Relaxed structures: Sc2Ge2Te5

Films of Sc2Ge2Te5 with (010) faces were cut to different thicknesses. Each has the bulk's composition, and bare surfaces. Indices refer to the conventional cell of the ordered crystal (Cm). The in-plane lattice was held at the bulk's, and all atoms relaxed.

Sc2Ge2Te5 (Cm), relaxed in r2SCAN (VASP):
{"group": "Cm", "cell": {"a": 13.339, "b": 5.923, "c": 9.43, "beta": 134.81}, "sites": [["Ge", "2a", 0.2833, 0, 0.1995], ["Ge", "2a", 0.488, 0, 0.0099], ["Sc", "2a", 0.1051, 0, 0.408], ["Sc", "2a", 0.4097, 0.5, 0.5952], ["Te", "2a", 0.0011, 0, 0.9981], ["Te", "2a", 0.1087, 0.5, 0.3982], ["Te", "2a", 0.1987, 0, 0.7902], ["Te", "2a", 0.3106, 0.5, 0.2097], ["Te", "2a", 0.3948, 0, 0.5913]]}

Sc2Ge2Te5 (Cm), relaxed in PBEsol (VASP):
{"group": "Cm", "cell": {"a": 13.019, "b": 5.843, "c": 9.218, "beta": 134.39}, "sites": [["Ge", "2a", 0.2838, 0, 0.1916], ["Ge", "2a", 0.4953, 0, 0.0113], ["Sc", "2a", 0.1068, 0, 0.4097], ["Sc", "2a", 0.4066, 0.5, 0.5948], ["Te", "2a", 0.1052, 0.5, 0.4016], ["Te", "2a", 0.199, 0, 0.7941], ["Te", "2a", 0.3069, 0.5, 0.2034], ["Te", "2a", 0.3995, 0, 0.597], ["Te", "2a", 0.4969, 0.5, 0.9964]]}

The (010) surface of Sc2Ge2Te5 (Cm), 5.8 Å film, relaxed in r2SCAN (VASP):
18
Lattice="9.4636 0.0405 0 -0.0712 9.4361 0 0 0 15.9217" pbc="T T F"
Te 6.471 8.686 6.147
Te 8.365 2.916 6.227
Te 1.115 6.734 6.289
Te 2.977 0.925 6.542
Te 4.667 4.729 6.629
Ge 9.259 9.228 6.553
Ge 7.382 5.508 6.665
Sc 5.705 1.917 6.849
Sc 3.852 7.696 6.921
Sc 8.62 2.998 9.001
Sc 0.938 6.615 9.072
Ge 2.685 0.77 9.257
Te 9.364 9.468 9.292
Ge 4.563 4.49 9.369
Te 7.673 5.663 9.38
Te 5.883 2.037 9.632
Te 3.597 7.614 9.694
Te 1.775 3.948 9.775

The (010) surface of Sc2Ge2Te5 (Cm), 5.8 Å film, relaxed in PBEsol (VASP):
18
Lattice="9.3044 0.0002 0 -0.1093 9.217 0 0 0 15.9217" pbc="T T F"
Te 8.241 2.795 6.243
Te 6.336 8.404 6.169
Te 1.024 6.528 6.327
Te 2.878 0.898 6.523
Te 4.565 4.601 6.58
Ge 9.107 9.042 6.613
Ge 7.28 5.435 6.68
Sc 5.592 1.836 6.831
Sc 3.735 7.469 6.923
Sc 8.442 2.861 8.999
Sc 0.885 6.444 9.091
Ge 2.682 0.826 9.242
Ge 4.509 4.433 9.309
Te 9.162 9.21 9.341
Te 7.475 5.507 9.399
Te 5.731 1.919 9.595
Te 3.534 7.403 9.679
Te 1.738 3.796 9.753

The (010) surface of Sc2Ge2Te5 (Cm), 8.8 Å film, relaxed in r2SCAN (VASP):
27
Lattice="9.4636 0.0405 0 -0.0712 9.4361 0 0 0 18.8435" pbc="T T F"
Te 6.453 8.709 5.99
Te 2.837 0.931 6.395
Te 4.73 4.76 6.411
Te 8.328 2.833 6.496
Te 1.151 6.648 6.481
Sc 5.641 1.903 6.595
Ge 7.352 5.388 6.621
Sc 3.86 7.74 6.61
Ge 0.128 9.141 6.6
Te 9.422 0.09 9.422
Ge 2.648 0.941 9.422
Te 5.655 2 9.422
Sc 8.5 3.054 9.422
Te 1.795 3.856 9.422
Ge 4.509 4.578 9.422
Te 7.597 5.813 9.422
Sc 0.988 6.628 9.422
Te 3.756 7.697 9.422
Sc 5.641 1.903 12.249
Ge 7.352 5.388 12.223
Sc 3.86 7.74 12.234
Ge 0.128 9.141 12.244
Te 8.328 2.833 12.347
Te 2.837 0.931 12.449
Te 4.73 4.76 12.433
Te 1.151 6.648 12.362
Te 6.453 8.709 12.854

The (010) surface of Sc2Ge2Te5 (Cm), 8.8 Å film, relaxed in PBEsol (VASP):
27
Lattice="9.3044 0.0002 0 -0.1093 9.217 0 0 0 18.8435" pbc="T T F"
Te 6.379 8.41 6.12
Te 2.798 0.91 6.423
Te 4.609 4.626 6.449
Te 8.224 2.719 6.52
Te 1.054 6.448 6.522
Sc 5.549 1.835 6.628
Ge 7.231 5.297 6.643
Sc 3.734 7.516 6.643
Ge -0.012 8.95 6.627
Te 9.23 0.062 9.422
Ge 2.617 0.958 9.422
Te 5.562 1.879 9.422
Sc 8.343 2.952 9.422
Te 1.758 3.753 9.422
Ge 4.49 4.503 9.422
Te 7.407 5.692 9.422
Sc 0.934 6.489 9.422
Te 3.697 7.488 9.422
Sc 5.549 1.835 12.215
Ge 7.231 5.297 12.2
Sc 3.734 7.516 12.2
Ge -0.012 8.95 12.216
Te 8.224 2.719 12.323
Te 1.054 6.448 12.322
Te 2.798 0.91 12.42
Te 4.609 4.626 12.394
Te 6.379 8.41 12.723

The (010) surface of Sc2Ge2Te5 (Cm), 11.7 Å film, relaxed in r2SCAN (VASP):
36
Lattice="9.4636 0.0405 0 -0.0712 9.4361 0 0 0 21.7652" pbc="T T F"
Te 6.486 8.671 6.042
Te 2.979 0.893 6.342
Te 8.381 2.852 6.286
Te 1.122 6.699 6.324
Te 4.721 4.732 6.409
Ge 7.447 5.451 6.538
Ge 9.294 9.191 6.455
Sc 5.712 1.895 6.705
Sc 3.861 7.667 6.755
Ge 2.631 0.874 9.083
Sc 8.57 3.026 9.14
Te 9.426 0.064 9.187
Ge 4.542 4.564 9.173
Sc 0.933 6.619 9.178
Te 7.626 5.728 9.252
Te 1.832 3.88 9.437
Te 5.728 2.037 9.503
Te 3.672 7.66 9.539
Te 8.439 2.962 12.226
Te 0.96 6.735 12.262
Te 6.528 8.618 12.329
Te 2.93 0.99 12.513
Sc 5.7 1.921 12.587
Te 4.658 4.762 12.578
Sc 3.802 7.724 12.626
Ge 9.239 9.303 12.592
Ge 7.327 5.612 12.682
Sc 8.629 2.969 15.01
Sc 0.945 6.593 15.061
Ge 2.751 0.713 15.227
Ge 4.598 4.453 15.31
Te 5.889 2.001 15.441
Te 7.675 5.631 15.423
Te -0.047 9.429 15.356
Te 3.614 7.55 15.479
Te 1.79 3.933 15.723

The (010) surface of Sc2Ge2Te5 (Cm), 11.7 Å film, relaxed in PBEsol (VASP):
36
Lattice="9.3044 0.0002 0 -0.1093 9.217 0 0 0 21.7652" pbc="T T F"
Te 6.355 8.387 6.131
Te 8.249 2.746 6.35
Te 2.881 0.87 6.396
Te 1.034 6.497 6.397
Te 4.608 4.597 6.451
Ge 7.316 5.386 6.635
Ge 9.141 9.001 6.577
Sc 5.602 1.814 6.761
Sc 3.738 7.445 6.816
Ge 2.607 0.902 9.153
Sc 8.402 2.9 9.177
Ge 4.513 4.485 9.217
Sc 0.888 6.457 9.228
Te 9.247 0.02 9.31
Te 7.433 5.582 9.359
Te 5.607 1.902 9.535
Te 1.791 3.755 9.502
Te 3.611 7.444 9.576
Te 8.318 2.836 12.189
Te 0.9 6.51 12.23
Te 6.389 8.363 12.263
Te 2.835 0.974 12.406
Sc 5.595 1.849 12.537
Te 4.54 4.628 12.455
Ge 9.11 9.094 12.548
Ge 7.205 5.511 12.612
Sc 3.695 7.509 12.588
Sc 8.445 2.836 14.949
Sc 0.895 6.422 15.005
Ge 2.718 0.777 15.13
Ge 4.543 4.393 15.188
Te -0.099 9.205 15.315
Te 5.74 1.888 15.369
Te 7.478 5.479 15.369
Te 3.543 7.355 15.415
Te 1.757 3.778 15.634
